Relaxed structures: Nb2O5

A uniaxial stress strained Nb2O5 along [010]. Positive strain is tensile. The atoms and the rest of the lattice relaxed, so that the only stress is the imposed one.

Nb2O5 (C2/m), relaxed in TM (VASP):
{"group": "C2/m", "cell": {"a": 12.875, "b": 3.828, "c": 4.01, "beta": 90.99}, "sites": [["Nb", "4i", 0.1467, 0.5, 0.073], ["O", "2b", 0, 0.5, 0], ["O", "4i", 0.1498, 0.5, 0.5156], ["O", "4i", 0.1844, 0, 0.0041]]}

Nb2O5 (C2/m), -2% uniaxial strain along [010], relaxed in r2SCAN (our DFT code):
{"group": "C2/m", "cell": {"a": 13.038, "b": 3.746, "c": 3.989, "beta": 90.81}, "sites": [["Nb", "4i", 0.1448, 0.5, 0.0666], ["O", "2b", 0, 0.5, 0], ["O", "4i", 0.1471, 0.5, 0.5116], ["O", "4i", 0.186, 0, 0]]}

Nb2O5 (C2/m), -2% uniaxial strain along [010], relaxed in PBEsol (our DFT code):
{"group": "C2/m", "cell": {"a": 13.011, "b": 3.743, "c": 3.965, "beta": 90.76}, "sites": [["Nb", "4i", 0.145, 0.5, 0.0629], ["O", "2b", 0, 0.5, 0], ["O", "4i", 0.147, 0.5, 0.5129], ["O", "4i", 0.1863, 0, 0.9998]]}

Nb2O5 (C2/m), -2% uniaxial strain along [010], relaxed in LDA (VASP):
{"group": "C2/m", "cell": {"a": 13.077, "b": 3.754, "c": 3.953, "beta": 90.81}, "sites": [["Nb", "4i", 0.1451, 0.5, 0.0591], ["O", "2b", 0, 0.5, 0], ["O", "4i", 0.1474, 0.5, 0.5183], ["O", "4i", 0.1873, 0, 0.0011]]}

Nb2O5 (C2/m), -2% uniaxial strain along [010], relaxed in TM (VASP):
{"group": "C2/m", "cell": {"a": 13.015, "b": 3.752, "c": 4.016, "beta": 91.11}, "sites": [["Nb", "4i", 0.1452, 0.5, 0.0732], ["O", "2b", 0, 0.5, 0], ["O", "4i", 0.1481, 0.5, 0.5152], ["O", "4i", 0.1858, 0, 0]]}

Nb2O5 (C2/m), -1% uniaxial strain along [010], relaxed in r2SCAN (our DFT code):
{"group": "C2/m", "cell": {"a": 12.965, "b": 3.785, "c": 3.985, "beta": 90.78}, "sites": [["Nb", "4i", 0.1456, 0.5, 0.0667], ["O", "2b", 0, 0.5, 0], ["O", "4i", 0.1479, 0.5, 0.512], ["O", "4i", 0.1854, 0, 0.002]]}

Nb2O5 (C2/m), -1% uniaxial strain along [010], relaxed in PBEsol (our DFT code):
{"group": "C2/m", "cell": {"a": 12.939, "b": 3.781, "c": 3.962, "beta": 90.72}, "sites": [["Nb", "4i", 0.1458, 0.5, 0.0626], ["O", "2b", 0, 0.5, 0], ["O", "4i", 0.148, 0.5, 0.5131], ["O", "4i", 0.1855, 0, 0.0018]]}

Nb2O5 (C2/m), -1% uniaxial strain along [010], relaxed in LDA (VASP):
{"group": "C2/m", "cell": {"a": 13.005, "b": 3.792, "c": 3.951, "beta": 90.77}, "sites": [["Nb", "4i", 0.1459, 0.5, 0.059], ["O", "2b", 0, 0.5, 0], ["O", "4i", 0.1484, 0.5, 0.5184], ["O", "4i", 0.1864, 0, 0.0029]]}

Nb2O5 (C2/m), -1% uniaxial strain along [010], relaxed in TM (VASP):
{"group": "C2/m", "cell": {"a": 12.944, "b": 3.79, "c": 4.013, "beta": 91.06}, "sites": [["Nb", "4i", 0.146, 0.5, 0.0731], ["O", "2b", 0, 0.5, 0], ["O", "4i", 0.149, 0.5, 0.5155], ["O", "4i", 0.1851, 0, 0.0021]]}

Nb2O5 (C2/m), +1% uniaxial strain along [010], relaxed in r2SCAN (our DFT code):
{"group": "C2/m", "cell": {"a": 12.83, "b": 3.861, "c": 3.98, "beta": 90.64}, "sites": [["Nb", "4i", 0.1471, 0.5, 0.0664], ["O", "2b", 0, 0.5, 0], ["O", "4i", 0.1495, 0.5, 0.5122], ["O", "4i", 0.1842, 0, 0.0057]]}

Nb2O5 (C2/m), +1% uniaxial strain along [010], relaxed in LDA (VASP):
{"group": "C2/m", "cell": {"a": 12.868, "b": 3.869, "c": 3.944, "beta": 90.65}, "sites": [["Nb", "4i", 0.1475, 0.5, 0.0579], ["O", "2b", 0, 0.5, 0], ["O", "4i", 0.1504, 0.5, 0.5182], ["O", "4i", 0.1847, 0, 0.0061]]}

Nb2O5 (C2/m), +1% uniaxial strain along [010], relaxed in TM (VASP):
{"group": "C2/m", "cell": {"a": 12.809, "b": 3.867, "c": 4.006, "beta": 90.91}, "sites": [["Nb", "4i", 0.1475, 0.5, 0.0727], ["O", "2b", 0, 0.5, 0], ["O", "4i", 0.1506, 0.5, 0.5156], ["O", "4i", 0.1838, 0, 0.0059]]}

Nb2O5 (C2/m), +2% uniaxial strain along [010], relaxed in r2SCAN (our DFT code) (doubtful: two programs disagree under PBEsol):
{"group": "C2/m", "cell": {"a": 12.765, "b": 3.899, "c": 3.978, "beta": 90.56}, "sites": [["Nb", "4i", 0.1478, 0.5, 0.0664], ["O", "2b", 0, 0.5, 0], ["O", "4i", 0.1502, 0.5, 0.5122], ["O", "4i", 0.1837, 0, 0.0073]]}

Nb2O5 (C2/m), +2% uniaxial strain along [010], relaxed in PBEsol (our DFT code) (doubtful: two programs disagree under PBEsol):
{"group": "C2/m", "cell": {"a": 12.736, "b": 3.896, "c": 3.954, "beta": 90.52}, "sites": [["Nb", "4i", 0.1481, 0.5, 0.0621], ["O", "2b", 0, 0.5, 0], ["O", "4i", 0.1504, 0.5, 0.5133], ["O", "4i", 0.1835, 0, 0.0071]]}

Nb2O5 (C2/m), +2% uniaxial strain along [010], relaxed in LDA (VASP):
{"group": "C2/m", "cell": {"a": 12.802, "b": 3.907, "c": 3.942, "beta": 90.57}, "sites": [["Nb", "4i", 0.1483, 0.5, 0.0575], ["O", "2b", 0, 0.5, 0], ["O", "4i", 0.1513, 0.5, 0.5181], ["O", "4i", 0.1839, 0, 0.0075]]}

Nb2O5 (C2/m), +2% uniaxial strain along [010], relaxed in TM (VASP):
{"group": "C2/m", "cell": {"a": 12.745, "b": 3.905, "c": 4.004, "beta": 90.82}, "sites": [["Nb", "4i", 0.1482, 0.5, 0.0725], ["O", "2b", 0, 0.5, 0], ["O", "4i", 0.1512, 0.5, 0.5155], ["O", "4i", 0.1831, 0, 0.0076]]}

Nb2O5 (C2/m), +2% uniaxial strain along [010], other dimensions held, relaxed in r2SCAN (our DFT code):
{"group": "C2/m", "cell": {"a": 12.899, "b": 3.899, "c": 3.981, "beta": 90.66}, "sites": [["Nb", "4i", 0.1472, 0.5, 0.0627], ["O", "2b", 0, 0.5, 0], ["O", "4i", 0.1498, 0.5, 0.5086], ["O", "4i", 0.1843, 0, 0.0057]]}

Nb2O5 (C2/m), +2% uniaxial strain along [010], other dimensions held, relaxed in PBEsol (our DFT code):
{"group": "C2/m", "cell": {"a": 12.87, "b": 3.896, "c": 3.959, "beta": 90.67}, "sites": [["Nb", "4i", 0.1476, 0.5, 0.0586], ["O", "2b", 0, 0.5, 0], ["O", "4i", 0.1499, 0.5, 0.5097], ["O", "4i", 0.1842, 0, 0.0055]]}

Nb2O5 (C2/m), +2% uniaxial strain along [010], other dimensions held, relaxed in LDA (VASP):
{"group": "C2/m", "cell": {"a": 12.935, "b": 3.907, "c": 3.947, "beta": 90.73}, "sites": [["Nb", "4i", 0.1477, 0.5, 0.0537], ["O", "2b", 0, 0.5, 0], ["O", "4i", 0.1507, 0.5, 0.5144], ["O", "4i", 0.1847, 0, 0.0058]]}

Nb2O5 (C2/m), +2% uniaxial strain along [010], other dimensions held, relaxed in TM (VASP):
{"group": "C2/m", "cell": {"a": 12.875, "b": 3.905, "c": 4.008, "beta": 91.0}, "sites": [["Nb", "4i", 0.1477, 0.5, 0.0688], ["O", "2b", 0, 0.5, 0], ["O", "4i", 0.1509, 0.5, 0.5118], ["O", "4i", 0.1838, 0, 0.0059]]}
